Relaxed structures: BVS4

In BVS4, one V atom in 5 was replaced by Ti, Ge or Mo. All runs used one cell of 30 atoms, in which the atoms and the lattice relaxed.

Ti substituting for V in BVS4 (I-4), 1 in 5, spin-polarized, relaxed in PBEsol (Quantum ESPRESSO):
{"group": "I-4", "cell": {"a": 11.263, "c": 9.203}, "sites": [["B", "2c", 0, 0.5, 0.25], ["B", "8g", 0.0954, 0.2033, 0.7438], ["S", "8g", 0.0381, 0.8394, 0.8575], ["S", "8g", 0.0448, 0.3646, 0.1345], ["S", "8g", 0.0574, 0.3384, 0.623], ["S", "8g", 0.0701, 0.8573, 0.3757], ["S", "8g", 0.2279, 0.244, 0.8671], ["Ti", "2a", 0, 0, 0], ["V", "8g", 0.1004, 0.6979, 0.4995]]}

Ge substituting for V in BVS4 (I-4), 1 in 5, spin-polarized, relaxed in PBEsol (Quantum ESPRESSO):
{"group": "I-4", "cell": {"a": 11.315, "c": 9.014}, "sites": [["B", "2d", 0, 0.5, 0.75], ["B", "8g", 0.0931, 0.1968, 0.2488], ["Ge", "2a", 0, 0, 0], ["S", "8g", 0.0445, 0.8416, 0.1399], ["S", "8g", 0.0456, 0.3675, 0.8704], ["S", "8g", 0.0532, 0.3335, 0.3672], ["S", "8g", 0.0649, 0.8581, 0.6305], ["S", "8g", 0.2257, 0.2368, 0.1224], ["V", "8g", 0.1012, 0.7026, 0.5001]]}

Mo substituting for V in BVS4 (I-4), 1 in 5, spin-polarized, relaxed in PBEsol (Quantum ESPRESSO):
{"group": "I-4", "cell": {"a": 11.36, "c": 9.136}, "sites": [["B", "2d", 0, 0.5, 0.75], ["B", "8g", 0.1025, 0.2032, 0.2544], ["Mo", "2a", 0, 0, 0], ["S", "8g", 0.0332, 0.8426, 0.1364], ["S", "8g", 0.0454, 0.3673, 0.8686], ["S", "8g", 0.0563, 0.3355, 0.3714], ["S", "8g", 0.0692, 0.855, 0.6287], ["S", "8g", 0.2317, 0.2454, 0.1304], ["V", "8g", 0.0994, 0.6992, 0.4997]]}
